Zr2ScPt3Pd3In3 (Imm2)

Zr2ScPt3Pd3In3 was derived from ScPtPdIn (F-43m) by replacing 66.7% of the Sc by Zr in an ordered pattern.

Our DFT code relaxed the cell in r2SCAN, with our DFT code's soft PAW datasets, plane waves to 500 eV, Gaussian smearing of 0.1 eV. A copy was also relaxed with PBEsol (our DFT code), the machine-learned potential MACE-MPA-0 and GAM (VASP).

Computing times, on virtual CPUs of a shared AMD EPYC server
Method | k-points | One run
r2SCAN (our DFT code) | 7×7×7 | 4.8 min on 1 CPU
PBEsol (our DFT code) | 7×7×7 | 2.6 min on 1 CPU
GAM (VASP) | 7×7×7 | not given
MACE-MPA-0 | n/a | under 1 s on 1 CPU
One run is the wall time to compute the 12-atom cell from scratch, at fixed geometry with those k-points, plus any analysis of its bands, orbitals and charges, which differs between methods.

GAM is a nonseparable gradient functional of the Minnesota family, made for molecules, including those with transition metals. The density of states is a broadened average over interpolated bands, and can be 20% or more from the value at the Fermi level itself.

The crystal is orthorhombic (Imm2). Its primitive cell in POSCAR format:
Zr2ScPt3Pd3In3
1.0
0 3.2991 3.2991
6.5384 0 0
-3.2692 3.2965 -6.5956
Zr Sc Pd In Pt
2 1 3 3 3
Direct
0.9996 0.9997 0.9993
0.3337 0.3337 0.6674
0.6667 0.6668 0.3333
0.4994 0.7515 0.9988
0.8339 0.0861 0.6679
0.1667 0.4159 0.3333
0.0026 0.5019 0.0053
0.3307 0.83 0.6614
0.6667 0.1682 0.3333
0.4977 0.2429 0.9954
0.8356 0.5808 0.6713
0.1667 0.9226 0.3333

At 0 K, PBEsol finds it unstable, with imaginary vibration at the zone centre (down to 32i cm⁻¹).

Formation energy (eV/atom): r2SCAN gives −0.909, PBEsol gives −0.840, MACE-MPA-0 gives −0.826, GAM gives −0.752
Volume per atom (Å³): r2SCAN gives 17.78, PBEsol gives 17.42, MACE-MPA-0 gives 18.23, GAM gives 18.47
Density of states within 0.4 eV of E_F (states/eV per atom): r2SCAN gives 0.52, PBEsol gives 0.55, GAM gives 0.60

It has no band gap in r2SCAN.